Computed properties of ZrSiN2F2 (Fdd2)

The starting structure is that of HfSiO4 (I4_1/amd), with O replaced by equal parts of N and F and Hf replaced by Zr in one ordered arrangement.

How was it computed?
GPAW relaxed the cell in PBEsol, with GPAW's PBE PAW data sets, plane waves to 850 eV, Gaussian smearing of 0.02 eV. That geometry also served for the hybrid HSE06@PBE (GPAW). A copy was also relaxed with the machine-learned potential SevenNet-l3i5.

Computing times, on virtual CPUs of a shared server
Method | k-points | One run
PBEsol (GPAW) | 6×6×6 | 5 min on 6 CPUs
HSE06@PBE (GPAW) | 4×4×4 | 9.4 min on 8 CPUs
SevenNet-l3i5 | n/a | 1.2 s on 1 CPU
One run is the wall time to compute the 12-atom cell from scratch, at fixed geometry with those k-points, plus any analysis of its bands, orbitals and charges, which differs between methods.

What does the calculation predict?
Property | Method and value
Band gap (eV) | PBEsol gives 3.02, HSE06@PBE gives 4.53
Formation energy (eV/atom) | PBEsol gives −1.989, SevenNet-l3i5 gives −1.955
Volume per atom (Å³) | PBEsol gives 11.86, SevenNet-l3i5 gives 12.35
Bulk modulus (GPa) | PBEsol gives 144
Shear modulus (GPa) | PBEsol gives 55
Highest TO phonon at Γ (cm⁻¹) | PBEsol gives 1035, SevenNet-l3i5 gives 1026

In PBEsol the gap is nearly direct; the valence edge is mainly N p.

What is known of its stability?
At 0 K, PBEsol finds no imaginary vibration at the zone centre, though SevenNet-l3i5 finds a vibration that is very soft or unstable.

Where are the atoms?
data_ZrSiN2F2
_symmetry_space_group_name_H-M 'Fdd2'
_symmetry_Int_Tables_number 43
_cell_length_a 6.059
_cell_length_b 9.808
_cell_length_c 9.582
_cell_angle_alpha 90
_cell_angle_beta 90
_cell_angle_gamma 90
loop_
_atom_site_label
_atom_site_fract_x
_atom_site_fract_y
_atom_site_fract_z
N1 0.2806 0.0847 0.0901
F1 0.1441 0.0884 0.4056
Si1 0 0 0.5323
Zr1 0 0 0.9764

Zr has 4 N at 2.09 to 2.18 Å; Si has 2 F at 1.73 and 2 N at 1.66 Å.